Crystal record: KTlCdSnS4 (I222)

This crystal was modelled from KTlCdSnTe4 (I222) by replacing Te by S.

VASP relaxed the cell in r2SCAN, with PBE PAW potentials (S, K_sv, Cd, Sn_d, Tl_d), a 450 eV cutoff, Gaussian smearing of 0.02 eV. That geometry also served for the hybrid HSE06 (VASP). A copy was also relaxed with PBEsol (VASP) and the machine-learned potential PET-OMat-S.

Computing times, on virtual CPUs of a shared Intel Xeon server
Method | k-points | One run
r2SCAN (VASP) | 4×4×4 | 3.3 min on 1 CPU
PBEsol (VASP) | 4×4×4 | 84 s on 1 CPU
OFR2 (VASP) | 4×4×4 | 2.5 min on 1 CPU
HSE06 (VASP) | 3×3×3 | 79 s on 12 CPUs
sX-LDA (VASP) | 3×3×3 | 2.1 min on 12 CPUs
HSE06+BSE (VASP) | 5×5×5 | 20 min on 16 CPUs
PET-OMat-S | n/a | under 1 s on 1 CPU
One run is the wall time to compute the 8-atom cell from scratch, at fixed geometry with those k-points, plus any analysis of its bands, orbitals and charges, which differs between methods. The time of a method with +BSE in its name includes its semilocal bands and screening, but not the run whose gap it borrows.

Spin-orbit coupling is left out of the properties listed below, though the crystal holds Tl. The formation energy's elemental references include the S8 molecule.

Property | Method and value
Band gap (eV) | r2SCAN gives 2.77, HSE06 gives 3.28, PBEsol gives 2.17
Formation energy (eV/atom) | r2SCAN gives −0.806, PBEsol gives −0.653, PET-OMat-S gives −0.656
Volume per atom (Å³) | r2SCAN gives 25.91, PBEsol gives 24.74, PET-OMat-S gives 27.07
Bulk modulus (GPa) | r2SCAN gives 29, PBEsol gives 29
Harmonic-mean electron mass (m_e) | r2SCAN gives 0.625
Harmonic-mean hole mass (m_e) | PBEsol gives 3.30
Mean electronic permittivity | PBEsol gives 6.72

In r2SCAN the gap is indirect; the valence edge is mainly S p and Tl s; the conduction edge is mainly S p and Sn s. Excitons were added by the Bethe-Salpeter equation (HSE06+BSE, in VASP), on r2SCAN bands moved rigidly to the gap of HSE06. In tests, such excitons' binding energies lay 10 to 90% above those of published calculations. The ions are held still. In a polar crystal their screening weakens the real binding, at times severalfold if it is well under 1 eV. The equation's k-mesh and limited bands can put its refractive index 5% off, or 10% near the absorption edge. HSE06's gap is often 1 to 3 eV too narrow in a wide-gap crystal, and about 1 eV in a thin film, which puts the excitons too low by as much, and an index up to 15% too high. In HSE06+BSE, the lowest direct exciton's binding energy is 0.41 eV, the lowest bright exciton's energy is 3.00 eV and the mean refractive index at 589 nm is 2.79. The binding energy counts from the smallest direct gap, and that exciton is bright.

At 0 K, PBEsol finds no imaginary vibration at the zone centre, though PET-OMat-S finds a vibration that is very soft or unstable.

The crystal is orthorhombic (I222). Its primitive cell in POSCAR format:
KTlCdSnS4
1.0
-3.3879 3.9134 3.9087
3.3879 -3.9134 3.9087
3.3879 3.9134 -3.9087
K Cd Sn S Tl
1 1 1 4 1
Direct
0 0 0
0.5 0 0.5
0.5 0.5 0
0.8342 0.8977 0.3967
0.501 0.4376 0.6033
0.1658 0.5624 0.0635
0.499 0.1023 0.9365
0 0.5 0.5